Relaxed structures: PtNi3

In PtNi3, every Ni atom was replaced by Al, Ag or Ir. Each began in the structure of PtNi3, and the atoms and the lattice relaxed within its symmetry.

PtNi3 (P2/m), spin-polarized, unstable to distortion according to a learned potential, relaxed in LAK (VASP) (doubtful):
{"group": "P2/m", "cell": {"a": 2.634, "b": 4.372, "c": 4.48, "beta": 91.17}, "sites": [["Ni", "1f", 0, 0.5, 0.5], ["Ni", "2m", 0.2413, 0, 0.2593], ["Pt", "1e", 0.5, 0.5, 0]]}

PtAl3 (P2/m), unstable to distortion according to a learned potential, relaxed in PBE (VASP):
{"group": "P2/m", "cell": {"a": 3.122, "b": 4.571, "c": 4.842, "beta": 102.92}, "sites": [["Al", "1f", 0, 0.5, 0.5], ["Al", "2m", 0.3548, 0, 0.7318], ["Pt", "1e", 0.5, 0.5, 0]]}

PtAl3 (P2/m), unstable to distortion according to a learned potential, relaxed in LAK (VASP):
{"group": "P2/m", "cell": {"a": 3.146, "b": 4.519, "c": 4.909, "beta": 104.74}, "sites": [["Al", "1f", 0, 0.5, 0.5], ["Al", "2m", 0.3721, 0, 0.7304], ["Pt", "1e", 0.5, 0.5, 0]]}

PtAg3 (P2/m), unstable to distortion according to a learned potential, relaxed in LAK (VASP):
{"group": "P2/m", "cell": {"a": 2.869, "b": 4.825, "c": 5.347, "beta": 96.38}, "sites": [["Ag", "1f", 0, 0.5, 0.5], ["Ag", "2m", 0.2528, 0, 0.2462], ["Pt", "1e", 0.5, 0.5, 0]]}

PtIr3 (P2/m), unstable to distortion according to a learned potential, relaxed in PBE (VASP):
{"group": "P2/m", "cell": {"a": 2.724, "b": 4.764, "c": 4.675, "beta": 91.16}, "sites": [["Ir", "1f", 0, 0.5, 0.5], ["Ir", "2m", 0.2396, 0, 0.7486], ["Pt", "1e", 0.5, 0.5, 0]]}

PtIr3 (P2/m), unstable to distortion according to a learned potential, relaxed in LAK (VASP):
{"group": "P2/m", "cell": {"a": 2.739, "b": 4.796, "c": 4.683, "beta": 91.42}, "sites": [["Ir", "1f", 0, 0.5, 0.5], ["Ir", "2m", 0.2368, 0, 0.7486], ["Pt", "1e", 0.5, 0.5, 0]]}

PtIr3 (P2/m), held on the lattice of PtNi3, relaxed in PBE (VASP):
{"group": "P2/m", "cell": {"a": 2.591, "b": 4.325, "c": 4.445, "beta": 91.95}, "sites": [["Ir", "1f", 0, 0.5, 0.5], ["Ir", "2m", 0.2444, 0, 0.2513], ["Pt", "1e", 0.5, 0.5, 0]]}

PtIr3 (P2/m), held on the lattice of PtNi3, relaxed in LAK (VASP):
{"group": "P2/m", "cell": {"a": 2.634, "b": 4.372, "c": 4.48, "beta": 91.15}, "sites": [["Ir", "1f", 0, 0.5, 0.5], ["Ir", "2m", 0.2428, 0, 0.2515], ["Pt", "1e", 0.5, 0.5, 0]]}
